Relaxed structures: HfZrCN

In HfZrCN, every Zr atom was replaced by Ti, Nb or Mo. Each began in the structure of HfZrCN, and the atoms and the lattice relaxed within its symmetry.

HfNbCN (R3m), relaxed in PBEsol (VASP):
{"group": "R3m", "cell": {"a": 3.165, "c": 31.034}, "sites": [["C", "3a", 0, 0, 0.1258], ["C", "3a", 0, 0, 0.3762], ["Hf", "3a", 0, 0, 0.0012], ["Hf", "3a", 0, 0, 0.2484], ["N", "3a", 0, 0, 0.6238], ["N", "3a", 0, 0, 0.875], ["Nb", "3a", 0, 0, 0.4984], ["Nb", "3a", 0, 0, 0.7513]]}

HfMoCN (R3m), unstable to distortion according to a learned potential, relaxed in PBEsol (VASP):
{"group": "R3m", "cell": {"a": 3.161, "c": 30.364}, "sites": [["C", "3a", 0, 0, 0.1276], ["C", "3a", 0, 0, 0.3792], ["Hf", "3a", 0, 0, 0.0014], ["Hf", "3a", 0, 0, 0.2477], ["Mo", "3a", 0, 0, 0.4918], ["Mo", "3a", 0, 0, 0.7524], ["N", "3a", 0, 0, 0.6245], ["N", "3a", 0, 0, 0.8754]]}

HfTiCN (R3m), held on the lattice of HfZrCN, relaxed in PBEsol (VASP):
{"group": "R3m", "cell": {"a": 3.246, "c": 31.731}, "sites": [["C", "3a", 0, 0, 0.623], ["C", "3a", 0, 0, 0.8739], ["Hf", "3a", 0, 0, 0.7528], ["Hf", "3a", 0, 0, 0.996], ["N", "3a", 0, 0, 0.1246], ["N", "3a", 0, 0, 0.3772], ["Ti", "3a", 0, 0, 0.2479], ["Ti", "3a", 0, 0, 0.5047]]}
